Relaxed structures: GeSiN2O

In GeSiN2O, a fraction x of the Ge atoms was replaced by Ti. Every composition used one cell of 10 atoms with 2 of these sites, and the atoms and the lattice relaxed.

TiGeSi2N4O2 (P1), relaxed in PBEsol (Quantum ESPRESSO):
10
Lattice="4.6795 -2.8421 -0.042 4.6899 2.8586 0.0093 -0.0185 0.0454 5.0578" pbc="T T T"
Ti 1.639 0.95 0.582
Si 7.688 0.862 0.611
O 4.558 -1.553 0.784
N 2.003 -0.767 1.315
N 7.403 -0.611 1.462
Ge 1.674 -0.88 3.11
Si 7.762 -0.81 3.131
O 4.65 1.71 3.484
N 2.12 0.747 3.838
N 7.269 0.635 3.996
